Relaxed structures: Ba2NH

In Ba2NH, every Ba atom was replaced by Ca or Sr. Each began in the structure of Ba2NH, and the atoms and the lattice relaxed within its symmetry.

Ba2NH (R3m), relaxed in HSE06 (VASP):
{"group": "R3m", "cell": {"a": 3.936, "c": 21.073}, "sites": [["Ba", "3a", 0, 0, 0.0006], ["Ba", "3a", 0, 0, 0.8103], ["H", "3a", 0, 0, 0.2413], ["N", "3a", 0, 0, 0.4064]]}

Ba2NH (R3m), relaxed in PBEsol (Quantum ESPRESSO):
{"group": "R3m", "cell": {"a": 3.899, "c": 20.748}, "sites": [["Ba", "3a", 0, 0, 0.0015], ["Ba", "3a", 0, 0, 0.1886], ["H", "3a", 0, 0, 0.7576], ["N", "3a", 0, 0, 0.5937]]}

Ba2NH (R3m), relaxed in SOGGA (VASP):
{"group": "R3m", "cell": {"a": 3.865, "c": 20.604}, "sites": [["Ba", "3a", 0, 0, 0.0019], ["Ba", "3a", 0, 0, 0.1886], ["H", "3a", 0, 0, 0.7572], ["N", "3a", 0, 0, 0.5938]]}

Ba2NH (R3m), relaxed in LDA (SIESTA):
{"group": "R3m", "cell": {"a": 3.858, "c": 20.515}, "sites": [["Ba", "3a", 0, 0, 0.8117], ["Ba", "3a", 0, 0, 0.9978], ["H", "3a", 0, 0, 0.2429], ["N", "3a", 0, 0, 0.4062]]}

Ca2NH (R3m), unstable to distortion according to a learned potential, relaxed in HSE06 (VASP):
{"group": "R3m", "cell": {"a": 3.522, "c": 18.418}, "sites": [["Ca", "3a", 0, 0, 0.0062], ["Ca", "3a", 0, 0, 0.8093], ["H", "3a", 0, 0, 0.2358], ["N", "3a", 0, 0, 0.4073]]}

Ca2NH (R3m), unstable to distortion according to a learned potential, relaxed in PBEsol (Quantum ESPRESSO):
{"group": "R3m", "cell": {"a": 3.48, "c": 18.161}, "sites": [["Ca", "3a", 0, 0, 0.19], ["Ca", "3a", 0, 0, 0.9952], ["H", "3a", 0, 0, 0.7633], ["N", "3a", 0, 0, 0.5928]]}

Ca2NH (R3m), unstable to distortion according to a learned potential, relaxed in r2SCAN (VASP):
{"group": "R3m", "cell": {"a": 3.52, "c": 18.361}, "sites": [["Ca", "3a", 0, 0, 0.1902], ["Ca", "3a", 0, 0, 0.9946], ["H", "3a", 0, 0, 0.7639], ["N", "3a", 0, 0, 0.5927]]}

Ca2NH (R3m), unstable to distortion according to a learned potential, relaxed in SOGGA (VASP):
{"group": "R3m", "cell": {"a": 3.48, "c": 18.15}, "sites": [["Ca", "3a", 0, 0, 0.19], ["Ca", "3a", 0, 0, 0.9955], ["H", "3a", 0, 0, 0.7631], ["N", "3a", 0, 0, 0.5928]]}

Ca2NH (R3m), unstable to distortion according to a learned potential, relaxed in LDA (SIESTA):
{"group": "R3m", "cell": {"a": 3.436, "c": 17.894}, "sites": [["Ca", "3a", 0, 0, 0.1895], ["Ca", "3a", 0, 0, 0.9962], ["H", "3a", 0, 0, 0.7628], ["N", "3a", 0, 0, 0.5929]]}

Sr2NH (R3m), relaxed in HSE06 (VASP):
{"group": "R3m", "cell": {"a": 3.751, "c": 19.735}, "sites": [["H", "3a", 0, 0, 0.7624], ["N", "3a", 0, 0, 0.5931], ["Sr", "3a", 0, 0, 0.1899], ["Sr", "3a", 0, 0, 0.996]]}

Sr2NH (R3m), relaxed in PBEsol (Quantum ESPRESSO):
{"group": "R3m", "cell": {"a": 3.707, "c": 19.438}, "sites": [["H", "3a", 0, 0, 0.7615], ["N", "3a", 0, 0, 0.5932], ["Sr", "3a", 0, 0, 0.1892], ["Sr", "3a", 0, 0, 0.9975]]}

Sr2NH (R3m), relaxed in r2SCAN (VASP):
{"group": "R3m", "cell": {"a": 3.754, "c": 19.695}, "sites": [["H", "3a", 0, 0, 0.2377], ["N", "3a", 0, 0, 0.407], ["Sr", "3a", 0, 0, 0.0033], ["Sr", "3a", 0, 0, 0.8106]]}

Sr2NH (R3m), relaxed in SOGGA (VASP):
{"group": "R3m", "cell": {"a": 3.706, "c": 19.427}, "sites": [["H", "3a", 0, 0, 0.7613], ["N", "3a", 0, 0, 0.5932], ["Sr", "3a", 0, 0, 0.1891], ["Sr", "3a", 0, 0, 0.9978]]}

Sr2NH (R3m), relaxed in LDA (SIESTA):
{"group": "R3m", "cell": {"a": 3.663, "c": 19.201}, "sites": [["H", "3a", 0, 0, 0.7613], ["N", "3a", 0, 0, 0.5933], ["Sr", "3a", 0, 0, 0.1885], ["Sr", "3a", 0, 0, 0.9983]]}

Sr2NH (R3m), held on the lattice of Ba2NH, relaxed in HSE06 (VASP):
{"group": "R3m", "cell": {"a": 3.936, "c": 21.075}, "sites": [["H", "3a", 0, 0, 0.7699], ["N", "3a", 0, 0, 0.5923], ["Sr", "3a", 0, 0, 0.1913], ["Sr", "3a", 0, 0, 0.9879]]}

Sr2NH (R3m), held on the lattice of Ba2NH, relaxed in PBEsol (Quantum ESPRESSO):
{"group": "R3m", "cell": {"a": 3.9, "c": 20.748}, "sites": [["H", "3a", 0, 0, 0.7672], ["N", "3a", 0, 0, 0.5925], ["Sr", "3a", 0, 0, 0.1915], ["Sr", "3a", 0, 0, 0.9902]]}

Sr2NH (R3m), held on the lattice of Ba2NH, relaxed in r2SCAN (VASP):
{"group": "R3m", "cell": {"a": 3.939, "c": 21.043}, "sites": [["H", "3a", 0, 0, 0.2316], ["N", "3a", 0, 0, 0.4076], ["Sr", "3a", 0, 0, 0.0108], ["Sr", "3a", 0, 0, 0.8086]]}

Sr2NH (R3m), held on the lattice of Ba2NH, relaxed in SOGGA (VASP):
{"group": "R3m", "cell": {"a": 3.865, "c": 20.605}, "sites": [["H", "3a", 0, 0, 0.765], ["N", "3a", 0, 0, 0.5928], ["Sr", "3a", 0, 0, 0.1916], ["Sr", "3a", 0, 0, 0.992]]}

Sr2NH (R3m), held on the lattice of Ba2NH, relaxed in LDA (SIESTA):
{"group": "R3m", "cell": {"a": 3.858, "c": 20.515}, "sites": [["H", "3a", 0, 0, 0.7656], ["N", "3a", 0, 0, 0.5927], ["Sr", "3a", 0, 0, 0.1916], ["Sr", "3a", 0, 0, 0.9915]]}
